Relaxed structures: Hg3As2Cl2

In Hg3As2Cl2, a fraction x of the Cl atoms was replaced by Br. Every composition used one cell of 7 atoms with 2 of these sites, and the atoms and the lattice relaxed.

Hg3As2Cl2 (P-1), relaxed in optB88-vdW (VASP):
{"group": "P-1", "cell": {"a": 4.337, "b": 6.067, "c": 8.348, "alpha": 93.33, "beta": 98.7, "gamma": 107.65}, "sites": [["As", "2i", 0.2641, 0.6648, 0.0279], ["Cl", "2i", 0.3657, 0.7357, 0.6339], ["Hg", "1a", 0, 0, 0], ["Hg", "2i", 0.2922, 0.6875, 0.3331]]}

Hg3As2Cl2 (P-1), relaxed in vdW-DF3-opt2 (Quantum ESPRESSO):
{"group": "P-1", "cell": {"a": 4.326, "b": 6.003, "c": 8.283, "alpha": 92.51, "beta": 98.71, "gamma": 108.38}, "sites": [["As", "2i", 0.2623, 0.6674, 0.0272], ["Cl", "2i", 0.3705, 0.732, 0.6307], ["Hg", "1a", 0, 0, 0], ["Hg", "2i", 0.2939, 0.6875, 0.3312]]}

Hg3As2BrCl (P1), relaxed in rVV10 (our DFT code):
7
Lattice="6.1856 -1.272 -0.6495 -3.6652 4.8333 0.744 -0.7442 -1.2714 8.3664" pbc="T T T"
Hg 0.005 0 0.01
As -0.6 2.521 0.499
Cl 2.299 0.499 2.941
Hg -0.684 2.149 3.008
Hg 2.436 0.165 5.414
Br -0.485 1.761 5.577
As 2.358 -0.225 7.933

Hg3As2BrCl (P1), relaxed in r2SCAN+D3(BJ) (our DFT code):
7
Lattice="6.0588 -1.2042 -0.6531 -3.5553 4.7887 0.6619 -0.791 -1.4424 8.2895" pbc="T T T"
Hg 0.012 0.012 -0.001
As -0.566 2.463 0.484
Cl 2.235 0.425 2.925
Hg -0.68 2.053 2.924
Hg 2.374 0.101 5.338
Br -0.511 1.67 5.436
As 2.274 -0.297 7.789

Hg3As2BrCl (P1), relaxed in optB88-vdW (VASP):
7
Lattice="6.2297 -1.266 -0.6752 -3.6949 4.79 0.7572 -0.7887 -1.2612 8.344" pbc="T T T"
Hg 0.007 0.006 0.006
As -0.616 2.512 0.509
Cl 2.306 0.533 2.928
Hg -0.714 2.107 3.002
Hg 2.438 0.176 5.385
Br -0.532 1.688 5.559
As 2.351 -0.233 7.889

Hg3As2BrCl (P1), relaxed in vdW-DF3-opt2 (Quantum ESPRESSO):
7
Lattice="6.1191 -1.2463 -0.6246 -3.6169 4.7745 0.7156 -0.7224 -1.2811 8.2722" pbc="T T T"
Hg 0.003 0.006 0
As -0.592 2.487 0.484
Cl 2.29 0.487 2.94
Hg -0.668 2.105 2.953
Hg 2.428 0.158 5.373
Br -0.475 1.724 5.487
As 2.353 -0.226 7.852

Hg3As2BrCl (P1), relaxed in r2SCAN+D3(BJ)-ATM+SOC (our DFT code):
7
Lattice="6.0719 -1.1812 -0.6272 -3.5445 4.7817 0.6521 -0.7623 -1.436 8.2783" pbc="T T T"
As -0.56 2.452 0.477
Hg -0.657 2.053 2.914
Cl 2.267 0.437 2.954
Hg 2.407 0.123 5.353
Br -0.485 1.686 5.414
As 2.316 -0.267 7.8
Hg -0.754 -1.426 8.276

Hg3As2BrCl (P1), relaxed in LDA (CP2K):
7
Lattice="5.8182 -1.2623 -0.458 -3.45 4.7496 0.6177 -0.4701 -1.2585 8.1209" pbc="T T T"
As -0.527 2.487 0.387
Hg -0.561 2.17 2.85
Cl 2.28 0.374 2.982
Hg 2.423 0.081 5.397
Br -0.289 1.817 5.359
Hg 5.336 -2.516 7.662
As 2.38 -0.247 7.869

Hg3As2Br2 (P-1), relaxed in rVV10 (our DFT code):
{"group": "P-1", "cell": {"a": 4.358, "b": 6.14, "c": 8.597, "alpha": 93.68, "beta": 98.76, "gamma": 106.44}, "sites": [["As", "2i", 0.2594, 0.6614, 0.0296], ["Br", "2i", 0.3631, 0.7441, 0.639], ["Hg", "1a", 0, 0, 0], ["Hg", "2i", 0.2836, 0.6836, 0.3287]]}

Hg3As2Br2 (P-1), relaxed in r2SCAN+D3(BJ) (our DFT code):
{"group": "P-1", "cell": {"a": 4.375, "b": 6.022, "c": 8.542, "alpha": 92.25, "beta": 101.24, "gamma": 106.98}, "sites": [["As", "2i", 0.252, 0.6653, 0.0351], ["Br", "2i", 0.362, 0.7408, 0.6347], ["Hg", "1a", 0, 0, 0], ["Hg", "2i", 0.2734, 0.6841, 0.3286]]}

Hg3As2Br2 (P-1), relaxed in r2SCAN+D3(BJ)-ATM+SOC (our DFT code):
{"group": "P-1", "cell": {"a": 4.404, "b": 6.006, "c": 8.529, "alpha": 92.13, "beta": 101.03, "gamma": 106.83}, "sites": [["As", "2i", 0.2497, 0.666, 0.0349], ["Br", "2i", 0.3603, 0.7398, 0.6328], ["Hg", "1a", 0, 0, 0], ["Hg", "2i", 0.2723, 0.6848, 0.3281]]}

Hg3As2Br2 (P-1), relaxed in LDA (CP2K):
{"group": "P-1", "cell": {"a": 4.221, "b": 5.93, "c": 8.338, "alpha": 91.14, "beta": 97.11, "gamma": 109.59}, "sites": [["As", "2i", 0.2684, 0.6701, 0.0196], ["Br", "2i", 0.383, 0.7318, 0.6314], ["Hg", "1a", 0, 0, 0], ["Hg", "2i", 0.2975, 0.6795, 0.3205]]}
